Relaxed structures: Ti3NbN

In Ti3NbN, one Nb atom in 7 was replaced by V or W. All runs used one cell of 35 atoms, in which the atoms and the lattice relaxed.

Ti3NbN (R-3m), relaxed in r2SCAN:
{"group": "R-3m", "cell": {"a": 5.894, "c": 7.216}, "sites": [["N", "3b", 0, 0, 0.5], ["Nb", "3a", 0, 0, 0], ["Ti", "9e", 0, 0.5, 0]]}

Ti3NbN (R-3m), relaxed in PBEsol:
{"group": "R-3m", "cell": {"a": 5.842, "c": 7.153}, "sites": [["N", "3b", 0, 0, 0.5], ["Nb", "3a", 0, 0, 0], ["Ti", "9e", 0, 0.5, 0]]}

Ti3NbN (R-3m), relaxed in r2SCAN+SOC:
{"group": "R-3m", "cell": {"a": 5.894, "c": 7.216}, "sites": [["N", "3b", 0, 0, 0.5], ["Nb", "3a", 0, 0, 0], ["Ti", "9e", 0, 0.5, 0]]}

Ti3NbN (started in R-3m), relaxed in HSE06:
{"group": "Pm-3m", "cell": {"a": 4.152}, "sites": [["N", "1b", 0.5, 0.5, 0.5], ["Nb", "1a", 0, 0, 0], ["Ti", "3c", 0, 0.5, 0.5]]}

Ti3NbN (started in R-3m), relaxed in HSE03:
{"group": "Pm-3m", "cell": {"a": 4.154}, "sites": [["N", "1b", 0.5, 0.5, 0.5], ["Nb", "1a", 0, 0, 0], ["Ti", "3c", 0, 0.5, 0.5]]}

V substituting for Nb in Ti3NbN (R-3m), 1 in 7, relaxed in r2SCAN:
{"group": "R-3", "cell": {"a": 15.558, "c": 7.2}, "sites": [["N", "3b", 0, 0, 0.5], ["N", "18f", 0.0475, 0.8099, 0.1662], ["Nb", "18f", 0.0475, 0.8089, 0.6644], ["Ti", "9e", 0, 0.5, 0], ["Ti", "18f", 0.0226, 0.9051, 0.3306], ["Ti", "18f", 0.0231, 0.4052, 0.3366], ["Ti", "18f", 0.07, 0.211, 0.0015], ["V", "3a", 0, 0, 0]]}

V substituting for Nb in Ti3NbN (R-3m), 1 in 7, relaxed in PBEsol:
{"group": "R-3", "cell": {"a": 15.423, "c": 7.137}, "sites": [["N", "3b", 0, 0, 0.5], ["N", "18f", 0.0475, 0.8098, 0.1663], ["Nb", "18f", 0.0474, 0.8088, 0.664], ["Ti", "9e", 0, 0.5, 0], ["Ti", "18f", 0.0221, 0.9048, 0.3306], ["Ti", "18f", 0.0229, 0.4053, 0.3373], ["Ti", "18f", 0.0697, 0.2108, 0.0021], ["V", "3a", 0, 0, 0]]}

V substituting for Nb in Ti3NbN (R-3m), 1 in 7, relaxed in r2SCAN+SOC:
{"group": "R-3", "cell": {"a": 15.558, "c": 7.199}, "sites": [["N", "3b", 0, 0, 0.5], ["N", "18f", 0.0475, 0.8099, 0.1662], ["Nb", "18f", 0.0475, 0.8089, 0.6645], ["Ti", "9e", 0, 0.5, 0], ["Ti", "18f", 0.0226, 0.9051, 0.3305], ["Ti", "18f", 0.0231, 0.4052, 0.3365], ["Ti", "18f", 0.07, 0.2111, 0.0015], ["V", "3a", 0, 0, 0]]}

V substituting for Nb in Ti3NbN (R-3m), 1 in 7, relaxed in HSE06:
{"group": "R-3", "cell": {"a": 15.497, "c": 7.174}, "sites": [["N", "3b", 0, 0, 0.5], ["N", "18f", 0.0475, 0.8098, 0.1662], ["Nb", "18f", 0.0475, 0.8089, 0.6645], ["Ti", "9e", 0, 0.5, 0], ["Ti", "18f", 0.0224, 0.905, 0.3303], ["Ti", "18f", 0.023, 0.4053, 0.3368], ["Ti", "18f", 0.0698, 0.2109, 0.0017], ["V", "3a", 0, 0, 0]]}

V substituting for Nb in Ti3NbN (R-3m), 1 in 7, relaxed in HSE03:
{"group": "R-3", "cell": {"a": 15.503, "c": 7.177}, "sites": [["N", "3b", 0, 0, 0.5], ["N", "18f", 0.0475, 0.8098, 0.1662], ["Nb", "18f", 0.0475, 0.8089, 0.6645], ["Ti", "9e", 0, 0.5, 0], ["Ti", "18f", 0.0225, 0.9051, 0.3304], ["Ti", "18f", 0.023, 0.4053, 0.3367], ["Ti", "18f", 0.0699, 0.2109, 0.0016], ["V", "3a", 0, 0, 0]]}

W substituting for Nb in Ti3NbN (R-3m), 1 in 7, relaxed in r2SCAN:
{"group": "R-3", "cell": {"a": 15.565, "c": 7.204}, "sites": [["N", "3b", 0, 0, 0.5], ["N", "18f", 0.0476, 0.8095, 0.1665], ["Nb", "18f", 0.0476, 0.8089, 0.6647], ["Ti", "9e", 0, 0.5, 0], ["Ti", "18f", 0.0229, 0.9051, 0.3309], ["Ti", "18f", 0.0232, 0.4051, 0.336], ["Ti", "18f", 0.0702, 0.2115, 0.0013], ["W", "3a", 0, 0, 0]]}

W substituting for Nb in Ti3NbN (R-3m), 1 in 7, relaxed in PBEsol:
{"group": "R-3", "cell": {"a": 15.433, "c": 7.14}, "sites": [["N", "3b", 0, 0, 0.5], ["N", "18f", 0.0476, 0.8095, 0.1665], ["Nb", "18f", 0.0475, 0.8088, 0.6642], ["Ti", "9e", 0, 0.5, 0], ["Ti", "18f", 0.0225, 0.9048, 0.331], ["Ti", "18f", 0.023, 0.4052, 0.3367], ["Ti", "18f", 0.07, 0.2114, 0.0018], ["W", "3a", 0, 0, 0]]}

W substituting for Nb in Ti3NbN (R-3m), 1 in 7, relaxed in r2SCAN+SOC:
{"group": "R-3", "cell": {"a": 15.566, "c": 7.202}, "sites": [["N", "3b", 0, 0, 0.5], ["N", "18f", 0.0476, 0.8095, 0.1665], ["Nb", "18f", 0.0476, 0.8089, 0.6647], ["Ti", "9e", 0, 0.5, 0], ["Ti", "18f", 0.0229, 0.9051, 0.3308], ["Ti", "18f", 0.0232, 0.4051, 0.336], ["Ti", "18f", 0.0702, 0.2115, 0.0013], ["W", "3a", 0, 0, 0]]}

W substituting for Nb in Ti3NbN (R-3m), 1 in 7, relaxed in HSE06:
{"group": "R-3", "cell": {"a": 15.505, "c": 7.18}, "sites": [["N", "3b", 0, 0, 0.5], ["N", "18f", 0.0476, 0.8095, 0.1665], ["Nb", "18f", 0.0475, 0.809, 0.665], ["Ti", "9e", 0, 0.5, 0], ["Ti", "18f", 0.0228, 0.905, 0.331], ["Ti", "18f", 0.0233, 0.4051, 0.3358], ["Ti", "18f", 0.0703, 0.2118, 0.0013], ["W", "3a", 0, 0, 0]]}

W substituting for Nb in Ti3NbN (R-3m), 1 in 7, relaxed in HSE03:
{"group": "R-3", "cell": {"a": 15.511, "c": 7.182}, "sites": [["N", "3b", 0, 0, 0.5], ["N", "18f", 0.0476, 0.8095, 0.1665], ["Nb", "18f", 0.0476, 0.809, 0.665], ["Ti", "9e", 0, 0.5, 0], ["Ti", "18f", 0.0229, 0.905, 0.331], ["Ti", "18f", 0.0233, 0.4051, 0.3358], ["Ti", "18f", 0.0703, 0.2117, 0.0012], ["W", "3a", 0, 0, 0]]}
